Relaxed structures: Li2PtGa

In Li2PtGa, every Pt atom was replaced by Rh, Pd or Ir. Each began in the structure of Li2PtGa, and the atoms and the lattice relaxed within its symmetry.

Li2PtGa (F-43m), relaxed in AM05 (VASP):
{"group": "F-43m", "cell": {"a": 5.989}, "sites": [["Ga", "4d", 0.25, 0.25, 0.75], ["Li", "4a", 0, 0, 0], ["Li", "4c", 0.25, 0.25, 0.25], ["Pt", "4b", 0, 0, 0.5]]}

Li2PtGa (F-43m), relaxed in vdW-DF2 (VASP):
{"group": "F-43m", "cell": {"a": 6.231}, "sites": [["Ga", "4d", 0.25, 0.25, 0.75], ["Li", "4a", 0, 0, 0], ["Li", "4c", 0.25, 0.25, 0.25], ["Pt", "4b", 0, 0, 0.5]]}

Li2PtGa (F-43m), relaxed in rSCAN (VASP):
{"group": "F-43m", "cell": {"a": 6.017}, "sites": [["Ga", "4d", 0.25, 0.25, 0.75], ["Li", "4a", 0, 0, 0], ["Li", "4c", 0.25, 0.25, 0.25], ["Pt", "4b", 0, 0, 0.5]]}

Li2PtGa (F-43m), relaxed in HSE06 (our DFT code):
{"group": "F-43m", "cell": {"a": 6.02}, "sites": [["Ga", "4d", 0.25, 0.25, 0.75], ["Li", "4a", 0, 0, 0], ["Li", "4c", 0.25, 0.25, 0.25], ["Pt", "4b", 0, 0, 0.5]]}

Li2PtGa (F-43m), relaxed in HISS (our DFT code):
{"group": "F-43m", "cell": {"a": 6.011}, "sites": [["Ga", "4d", 0.25, 0.25, 0.75], ["Li", "4a", 0, 0, 0], ["Li", "4c", 0.25, 0.25, 0.25], ["Pt", "4b", 0, 0, 0.5]]}

Li2RhGa (F-43m), relaxed in rSCAN (VASP):
{"group": "F-43m", "cell": {"a": 5.95}, "sites": [["Ga", "4d", 0.25, 0.25, 0.75], ["Li", "4a", 0, 0, 0], ["Li", "4c", 0.25, 0.25, 0.25], ["Rh", "4b", 0, 0, 0.5]]}

Li2RhGa (F-43m), relaxed in HISS (our DFT code):
{"group": "F-43m", "cell": {"a": 5.932}, "sites": [["Ga", "4d", 0.25, 0.25, 0.75], ["Li", "4a", 0, 0, 0], ["Li", "4c", 0.25, 0.25, 0.25], ["Rh", "4b", 0, 0, 0.5]]}

Li2PdGa (F-43m), relaxed in r2SCAN (our DFT code):
{"group": "F-43m", "cell": {"a": 6.047}, "sites": [["Ga", "4d", 0.25, 0.25, 0.75], ["Li", "4a", 0, 0, 0], ["Li", "4c", 0.25, 0.25, 0.25], ["Pd", "4b", 0, 0, 0.5]]}

Li2PdGa (F-43m), relaxed in rSCAN (VASP):
{"group": "F-43m", "cell": {"a": 6.049}, "sites": [["Ga", "4d", 0.25, 0.25, 0.75], ["Li", "4a", 0, 0, 0], ["Li", "4c", 0.25, 0.25, 0.25], ["Pd", "4b", 0, 0, 0.5]]}

Li2PdGa (F-43m), relaxed in HSE06 (our DFT code):
{"group": "F-43m", "cell": {"a": 6.062}, "sites": [["Ga", "4d", 0.25, 0.25, 0.75], ["Li", "4a", 0, 0, 0], ["Li", "4c", 0.25, 0.25, 0.25], ["Pd", "4b", 0, 0, 0.5]]}

Li2PdGa (F-43m), relaxed in HISS (our DFT code):
{"group": "F-43m", "cell": {"a": 6.062}, "sites": [["Ga", "4d", 0.25, 0.25, 0.75], ["Li", "4a", 0, 0, 0], ["Li", "4c", 0.25, 0.25, 0.25], ["Pd", "4b", 0, 0, 0.5]]}

Li2IrGa (F-43m), relaxed in AM05 (VASP):
{"group": "F-43m", "cell": {"a": 5.919}, "sites": [["Ga", "4d", 0.25, 0.25, 0.75], ["Ir", "4b", 0, 0, 0.5], ["Li", "4a", 0, 0, 0], ["Li", "4c", 0.25, 0.25, 0.25]]}

Li2IrGa (F-43m), relaxed in vdW-DF2 (VASP):
{"group": "F-43m", "cell": {"a": 6.136}, "sites": [["Ga", "4d", 0.25, 0.25, 0.75], ["Ir", "4b", 0, 0, 0.5], ["Li", "4a", 0, 0, 0], ["Li", "4c", 0.25, 0.25, 0.25]]}

Li2IrGa (F-43m), relaxed in rSCAN (VASP):
{"group": "F-43m", "cell": {"a": 5.946}, "sites": [["Ga", "4d", 0.25, 0.25, 0.75], ["Ir", "4b", 0, 0, 0.5], ["Li", "4a", 0, 0, 0], ["Li", "4c", 0.25, 0.25, 0.25]]}

Li2IrGa (F-43m), relaxed in HSE06 (our DFT code):
{"group": "F-43m", "cell": {"a": 5.94}, "sites": [["Ga", "4d", 0.25, 0.25, 0.75], ["Ir", "4b", 0, 0, 0.5], ["Li", "4a", 0, 0, 0], ["Li", "4c", 0.25, 0.25, 0.25]]}

Li2IrGa (F-43m), relaxed in HISS (our DFT code):
{"group": "F-43m", "cell": {"a": 5.925}, "sites": [["Ga", "4d", 0.25, 0.25, 0.75], ["Ir", "4b", 0, 0, 0.5], ["Li", "4a", 0, 0, 0], ["Li", "4c", 0.25, 0.25, 0.25]]}
